Tetragonal WZnSi2 from first principles

This crystal was modelled from WZnAl2 (I4/mmm) by relaxing it anew from a structure of space group I-4m2, then replacing Al by Si.

How was it computed?
The geometry is from PBEsol (VASP, 450 eV cutoff) under symmetry constraints. Single-point runs followed with the hybrid HSE06 (VASP). Values from the machine-learned potential SevenNet-0 and r2SCAN (GPAW) follow a separate relaxation.

Computing times, on virtual CPUs of a shared AMD EPYC server
Method | k-points | One run
PBEsol (VASP) | 11×11×11 | not given
r2SCAN (GPAW) | 11×11×11 | 3.1 min on 8 CPUs
HSE06 (VASP) | 10×10×10 | not given
SevenNet-0 | n/a | under 1 s on 1 CPU
One run is the wall time to compute the 4-atom cell from scratch, at fixed geometry with those k-points, plus any analysis of its bands, orbitals and charges, which differs between methods. HSE06 (VASP) takes its exact exchange from every second k-point along each axis.

A machine-learned potential finds that this structure, once disturbed, distorts and gains at least 160 meV per atom. The Fermi velocity is from interpolated bands, which at times puts it 10 to 20% too low. HSE06 tends to make a metal's bands too wide and its moments too large, so a GGA is often nearer to measurement. The density of states is a broadened average over interpolated bands, and can be 20% or more from the value at the Fermi level itself.

What does the calculation predict?
Property | Method and value
Formation energy (eV/atom) | PBEsol gives 0.192, SevenNet-0 gives −0.056, r2SCAN gives 0.335
Volume per atom (Å³) | PBEsol gives 13.76, SevenNet-0 gives 13.72, r2SCAN gives 13.84
Density of states at E_F (states/eV per atom) | PBEsol gives 0.62, HSE06 gives 0.43, r2SCAN gives 0.56
Highest phonon at Γ (cm⁻¹) | PBEsol gives 292, SevenNet-0 gives 345, r2SCAN gives 288
Mean Fermi velocity (10⁵ m/s) | PBEsol gives 4.1, HSE06 gives 5.9, r2SCAN gives 4.6

It has no band gap in PBEsol, and the states at the Fermi level are mainly W d. It has none in HSE06 either.

What is known of its stability?
At 0 K, PBEsol finds it unstable against strain. In PBEsol it is unstable against its elements.

Where are the atoms?
{"space_group": "I-4m2 (No. 119)", "abc_angstrom": [3.653, 3.653, 8.252], "angles": [90, 90, 90], "sites": [["Si", "2b", 0, 0, 0.5], ["Si", "2c", 0, 0.5, 0.25], ["Zn", "2d", 0.5, 0, 0.25], ["W", "2a", 0, 0, 0]]}